Trigonal Ir2SnGe from first principles

Ir2SnGe was modelled from IrSn (Pnma) by relaxing it anew from a structure of space group Pnma, then making a 2 + 2 superlattice of Sn and Ge (001) planes ({0001} on the underlying hexagonal axes).

We optimised the atoms and lattice with plane-wave r2SCAN in VASP, keeping the symmetry. For comparison we relaxed it with the machine-learned potential PET-OMat-S.

Computing times, on virtual CPUs of a shared AMD EPYC server
Method | k-points | One run
r2SCAN (VASP) | 10×10×3 | 3 min on 4 CPUs
PET-OMat-S | n/a | under 1 s on 1 CPU
One run is the wall time to compute the 8-atom cell from scratch, at fixed geometry with those k-points, plus any analysis of its bands, orbitals and charges, which differs between methods.

A machine-learned potential finds that this structure, once disturbed, distorts and gains at least 6 meV per atom. Optical values are for the mean permittivity over polarisations, from direct transitions, broadened by 0.1 eV or more, and lack excitons, local fields and phonons. They have a k-mesh of their own (14×14×4), which can leave them a few per cent off. Free electrons have Gaussian fillings of 0.2 eV here, and an assumed damping of 0.1 eV. In tests on known metals, the reflectance of orange or red light was typically 5 points off, but up to 30 in coloured ones such as copper and gold. In tests on known crystals, the index and extinction at 193 nm were typically 0.1 off, and at times 0.6. The density of states is a broadened average over interpolated bands, and can be 20% or more from the value at the Fermi level itself.

Property | r2SCAN | PET-OMat-S
Formation energy (eV/atom) | −0.235 | −0.209
Volume per atom (Å³) | 17.88 | 18.32
Reflectance at 589 nm (%) | 62.7 | n/a
Refractive index at 589 nm | 2.11 | n/a
Extinction coefficient at 193 nm | 2.68 | n/a
Bulk modulus (GPa) | n/a | 163
Density of states within 0.4 eV of E_F (states/eV per atom) | 0.38 | n/a

It has no band gap in r2SCAN, and the states at the Fermi level are mainly Ir d.

At 0 K, PET-OMat-S finds it unstable, with imaginary vibration in a supercell of 32 atoms (down to 32i cm⁻¹).

The crystal is trigonal (P-3m1). Its primitive cell in JSON:
{"lattice_angstrom": [[3.8359, -0.0034, 0.0], [-1.915, 3.3237, 0.0], [0.0, 0.0, 11.2278]], "species": ["Ge", "Ge", "Sn", "Sn", "Ir", "Ir", "Ir", "Ir"], "fractional": [[0.3333, 0.1667, 0.1297], [0.6667, 0.8333, 0.3703], [0.3333, 0.1667, 0.6198], [0.6667, 0.8333, 0.8802], [0.0, 0.5, 0.25], [0.0, 0.5, 0.75], [0.0, 0.5, 0.0119], [0.0, 0.5, 0.4881]]}